Relaxed structures: NpSb

Films of NpSb with (001) faces were cut to different thicknesses. Each has the bulk's composition, and bare surfaces. The in-plane lattice was held at the bulk's, and all atoms relaxed.

NpSb (Fm-3m), spin-polarized, relaxed in r2SCAN:
{"group": "Fm-3m", "cell": {"a": 6.294}, "sites": [["Np", "4a", 0, 0, 0], ["Sb", "4b", 0, 0, 0.5]]}

The (001) surface of NpSb (Fm-3m), 9.2 Å film, spin-polarized, relaxed in PBEsol:
6
Lattice="4.3255 0 0 0 4.3255 0 0 0 19.1189" pbc="T T F"
Sb 0 0 6.37
Np 2.163 2.163 6.598
Np 0 0 9.559
Sb 2.163 2.163 9.559
Np 2.163 2.163 12.521
Sb 0 0 12.749

The (001) surface of NpSb (Fm-3m), 9.2 Å film, spin-polarized, relaxed in r2SCAN:
6
Lattice="4.4502 0 0 0 4.4502 0 0 0 19.1189" pbc="T T F"
Sb 0 0 6.293
Np 2.225 2.225 6.465
Np 0 0 9.559
Sb 2.225 2.225 9.559
Np 2.225 2.225 12.654
Sb 0 0 12.826

The (001) surface of NpSb (Fm-3m), 12.2 Å film, spin-polarized, relaxed in PBEsol:
8
Lattice="4.3255 0 0 0 4.3255 0 0 0 22.1783" pbc="T T F"
Sb 0 0 6.253
Np 2.163 2.163 6.738
Np 0 0 9.378
Sb 2.163 2.163 9.743
Sb 0 0 12.435
Np 2.163 2.163 12.8
Np 0 0 15.44
Sb 2.163 2.163 15.925

The (001) surface of NpSb (Fm-3m), 12.2 Å film, spin-polarized, relaxed in r2SCAN:
8
Lattice="4.4502 0 0 0 4.4502 0 0 0 22.1783" pbc="T T F"
Sb 0 0 6.208
Np 2.225 2.225 6.433
Np 0 0 9.454
Sb 2.225 2.225 9.538
Sb 0 0 12.64
Np 2.225 2.225 12.725
Np 0 0 15.745
Sb 2.225 2.225 15.97

The (001) surface of NpSb (Fm-3m), 15.3 Å film, spin-polarized, relaxed in PBEsol:
10
Lattice="4.3255 0 0 0 4.3255 0 0 0 25.2377" pbc="T T F"
Sb 0 0 6.325
Np 2.163 2.163 6.638
Np 0 0 9.499
Sb 2.163 2.163 9.61
Sb 0 0 12.619
Np 2.163 2.163 12.619
Sb 2.163 2.163 15.628
Np 0 0 15.739
Np 2.163 2.163 18.6
Sb 0 0 18.913

The (001) surface of NpSb (Fm-3m), 15.3 Å film, spin-polarized, relaxed in r2SCAN:
10
Lattice="4.4502 0 0 0 4.4502 0 0 0 25.2377" pbc="T T F"
Sb 0 0 6.162
Np 2.225 2.225 6.359
Np 0 0 9.416
Sb 2.225 2.225 9.454
Sb 0 0 12.619
Np 2.225 2.225 12.619
Np 0 0 15.821
Sb 2.225 2.225 15.783
Np 2.225 2.225 18.879
Sb 0 0 19.076

The (001) surface of NpSb (Fm-3m), 18.4 Å film, spin-polarized, relaxed in PBEsol:
12
Lattice="4.3255 0 0 0 4.3255 0 0 0 28.2971" pbc="T T F"
Sb 0 0 6.295
Np 2.163 2.163 6.695
Np 0 0 9.441
Sb 2.163 2.163 9.681
Sb 0 0 12.521
Np 2.163 2.163 12.712
Np 0 0 15.586
Sb 2.163 2.163 15.776
Sb 0 0 18.617
Np 2.163 2.163 18.856
Np 0 0 21.603
Sb 2.163 2.163 22.002

The (001) surface of NpSb (Fm-3m), 18.4 Å film, spin-polarized, relaxed in r2SCAN:
12
Lattice="4.4502 0 0 0 4.4502 0 0 0 28.2971" pbc="T T F"
Sb 0 0 6.098
Np 2.225 2.225 6.307
Np 0 0 9.35
Sb 2.225 2.225 9.405
Sb 0 0 12.538
Np 2.225 2.225 12.58
Np 0 0 15.717
Sb 2.225 2.225 15.76
Sb 0 0 18.892
Np 2.225 2.225 18.947
Np 0 0 21.991
Sb 2.225 2.225 22.199
